Relaxed structures: PdNiSi2

Films of PdNiSi2 were cut with (010) or (110) faces. Each has the bulk's composition, and bare surfaces. Indices refer to the conventional cell of the ordered crystal (Pmc21). The in-plane lattice was held at the bulk's, and all atoms relaxed.

The (110) surface of PdNiSi2 (Pmc21), 8.8 Å film, relaxed in PBEsol (Quantum ESPRESSO):
24
Lattice="5.3487 0 0 0 6.7457 0 0 0 20.8902" pbc="T T F"
Si 4.434 0.328 6.729
Si 3.585 3.476 6.763
Pd 2.674 5.632 7.441
Ni 5.343 2.234 7.563
Pd 5.313 4.917 7.714
Ni 2.764 1.593 7.755
Si 0.979 0.313 8.363
Si 1.708 3.477 8.492
Si 4.342 1.772 9.501
Si 3.633 4.934 9.548
Pd 2.633 0.324 10.302
Ni 0.032 3.652 10.29
Ni 2.706 3.093 10.6
Pd 5.307 6.421 10.588
Si 0.958 1.81 11.342
Si 1.668 4.972 11.389
Si 4.382 3.268 12.398
Si 3.654 6.432 12.527
Ni 0.09 5.152 13.135
Pd 2.639 1.828 13.176
Ni 2.668 4.51 13.327
Pd 0 1.112 13.45
Si 0.911 3.268 14.127
Si 1.76 6.417 14.161
